Monoclinic InSn2Sb3 from first principles

InSn2Sb3 was derived from AuSn2Sb3 (Cc) by rearranging the Sn and Au atoms into a pattern of space group Cm, then replacing Au by In.

PBEsol: plane-wave DFT (VASP), gave the structure
HSE06: hybrid DFT (VASP), at the PBEsol geometry
MACE-MPA-0: machine-learned potential, relaxed for itself
r2SCAN: meta-GGA DFT (VASP), at the PBEsol geometry

Computing times, on virtual CPUs of a shared Intel Xeon server
Method | k-points | One run
PBEsol (VASP) | 5×5×5 | 3.3 min on 6 CPUs
r2SCAN (VASP) | 5×5×5 | 3.7 min on 6 CPUs
HSE06 (VASP) | 6×6×6 | 2.3 h on 16 CPUs
MACE-MPA-0 | n/a | under 1 s on 1 CPU
One run is the wall time to compute the 12-atom cell from scratch, at fixed geometry with those k-points, plus any analysis of its bands, orbitals and charges, which differs between methods. HSE06 (VASP) takes its exact exchange from every second k-point along each axis.

The cell's proportions changed by 33% as it relaxed. A machine-learned potential finds that this structure, once disturbed, distorts and gains at least 21 meV per atom. HSE06 tends to make a metal's bands too wide and its moments too large, so a GGA is often nearer to measurement. The density of states is a broadened average over interpolated bands, and can be 20% or more from the value at the Fermi level itself.

Monoclinic, Cm (No. 8), with a = 9.283 Å, b = 13.470 Å, c = 7.495 Å, β = 119.1°
Sn 2a (0.220, 0, 0.452), 2a (0.700, 0, 0.925), 4b (0.218, 0.1703, 0.949)
In 4b (0.241, 0.3312, 0.481)
Sb 4b (0.393, 0.3363, 0.914), 4b (0.390, 0.1658, 0.386), 2a (0.864, 0, 0.363), 2a (0.376, 0, 0.891)

Property | Method and value
Formation energy (eV/atom) | PBEsol gives 0.105, MACE-MPA-0 gives 0.060
Volume per atom (Å³) | PBEsol gives 34.12, MACE-MPA-0 gives 37.24
Density of states within 0.4 eV of E_F (states/eV per atom) | PBEsol gives 0.34, HSE06 gives 0.27, r2SCAN gives 0.30

It has no band gap in PBEsol. It has none in HSE06 either.

At 0 K, MACE-MPA-0 finds almost no stiffness against one strain. In PBEsol it is unstable against its elements.